Al3VC2P2 (P-3m1)

Al3VC2P2 was derived from Ti3VC2P2 (P3m1) by rearranging the Ti and V atoms into a pattern of space group P-3m1, then replacing Ti by Al.

Method
Structure relaxed by r2SCAN in our DFT code. Relaxed separately: the hybrid HSE06 (our DFT code) and PBEsol (our DFT code).

Computing times, on virtual CPUs of a shared AMD EPYC server
Method | k-points | One run
r2SCAN (our DFT code) | 11×11×2 | 58 s on 1 CPU
r2SCAN (VASP) | 11×11×2 | not given
PBEsol (our DFT code) | 11×11×2 | 28 s on 1 CPU
r2SCAN+SOC (our DFT code) | 11×11×2 | 69 s on 2 CPUs
HSE06 (our DFT code) | 10×10×2 | 84 s on 4 CPUs
HSEsol (our DFT code) | 10×10×2 | 81 s on 4 CPUs
PBEsol+DMFT (w2dynamics) | 12×12×2 | not given
One run is the wall time to compute the 16-atom cell from scratch, at fixed geometry with those k-points, plus any analysis of its bands, orbitals and charges, which differs between methods. DMFT's k-points and times are for primitive cells, which can have fewer atoms, and one run covers its bands and all the iterations of its loop.

The formation energy's elemental references include diamond-cubic C and orthorhombic P. HSE06 tends to make a metal's bands too wide and its moments too large, so a GGA is often nearer to measurement. The density of states is a broadened average over interpolated bands, and can be 20% or more from the value at the Fermi level itself.

Structure
data_Al3VC2P2
_symmetry_space_group_name_H-M 'P-3m1'
_symmetry_Int_Tables_number 164
_cell_length_a 3.111
_cell_length_b 3.111
_cell_length_c 22.753
_cell_angle_alpha 90
_cell_angle_beta 90
_cell_angle_gamma 120
loop_
_atom_site_label
_atom_site_fract_x
_atom_site_fract_y
_atom_site_fract_z
C1 0 0 0.246
C2 0 0 0
C3 0 0 0.5
P1 0.6667 0.3333 0.1264
P2 0.3333 0.6667 0.372
Al1 0.6667 0.3333 0.4543
Al2 0.3333 0.6667 0.0456
Al3 0.6667 0.3333 0.2917
V1 0.3333 0.6667 0.1958

Stability
At 0 K, PBEsol finds no imaginary vibration at the zone centre.

Properties
Property | Method and value
Formation energy (eV/atom) | r2SCAN gives −0.223, HSE06 gives −0.191, PBEsol gives −0.196
Volume per atom (Å³) | r2SCAN gives 11.92, HSE06 gives 11.77, PBEsol gives 11.80
Density of states within 0.4 eV of E_F (states/eV per atom) | r2SCAN gives 0.33, HSE06 gives 0.27, PBEsol gives 0.36
Highest phonon at Γ (cm⁻¹) | PBEsol gives 600

It has no band gap in r2SCAN, and the states at the Fermi level are mainly V d and P p. It has none in HSE06 or HSEsol either. Dynamical mean-field theory (PBEsol+DMFT in w2dynamics; U = 4.9 eV and J = 0.64 eV on V d; a static U of 2 eV on P p) describes the paramagnet at 600 K. Such results depend on U and J, and some true Mott insulators stay metals. The paramagnet is a Fermi liquid. It has a mass enhancement of 1.2 and no large unscreened d moment.